ZrTaTi6Si8 (Pmm2)

The starting structure is that of TiSi (Pmm2), with 1/8 of the Ti replaced by Zr and 1/8 of the Ti replaced by Ta in one ordered arrangement.

VASP relaxed the cell in r2SCAN, with PBE PAW potentials (Si, Ti_sv, Zr_sv, Ta_pv), a 450 eV cutoff, Gaussian smearing of 0.1 eV. That geometry also served for RPBE (Quantum ESPRESSO). A copy was also relaxed with PBEsol (VASP) and the machine-learned potential MACE-MPA-0.

Computing times, on virtual CPUs of a shared server
Method | k-points | One run
r2SCAN (VASP) | 8×4×4 | not given
r2SCAN (GPAW) | 8×4×4 | not given
PBEsol (VASP) | 8×4×4 | not given
RPBE (Quantum ESPRESSO) | 8×4×4 | 6.3 min on 12 CPUs
TPSS (Quantum ESPRESSO) | 8×4×4 | 8.6 min on 16 CPUs
MACE-MPA-0 | n/a | under 1 s on 1 CPU
One run is the wall time to compute the 16-atom cell from scratch, at fixed geometry with those k-points, plus any analysis of its bands, orbitals and charges, which differs between methods.

A machine-learned potential finds that this structure, once disturbed, distorts and gains at least 129 meV per atom. The density of states is a broadened average over interpolated bands, and can be 20% or more from the value at the Fermi level itself.

The crystal is orthorhombic (Pmm2). Its primitive cell in POSCAR format:
ZrTaTi6Si8
1.0
3.6381 0 0
0 7.6239 0
0 0 8.6866
Si Ti Zr Ta
8 6 1 1
Direct
0 0.7492 0.2663
0 0.2508 0.2663
0.5 0.2497 0.0223
0.5 0.7503 0.0223
0 0.7532 0.7813
0 0.2468 0.7813
0.5 0.2389 0.5327
0.5 0.7611 0.5327
0 0.5 0.0231
0.5 0.5 0.2652
0 0 0.0239
0.5 0.5 0.783
0.5 0 0.7809
0 0 0.5272
0 0.5 0.5252
0.5 0 0.2722

At 0 K, MACE-MPA-0 finds a vibration that is very soft or unstable.

Property | Method and value
Formation energy (eV/atom) | r2SCAN gives −0.476, PBEsol gives −0.570, MACE-MPA-0 gives −0.495
Volume per atom (Å³) | r2SCAN gives 15.06, PBEsol gives 14.73, MACE-MPA-0 gives 15.21
Density of states within 0.4 eV of E_F (states/eV per atom) | r2SCAN gives 0.55, PBEsol gives 0.59, RPBE gives 0.60

It has no band gap in r2SCAN, and the states at the Fermi level are mainly Ti d.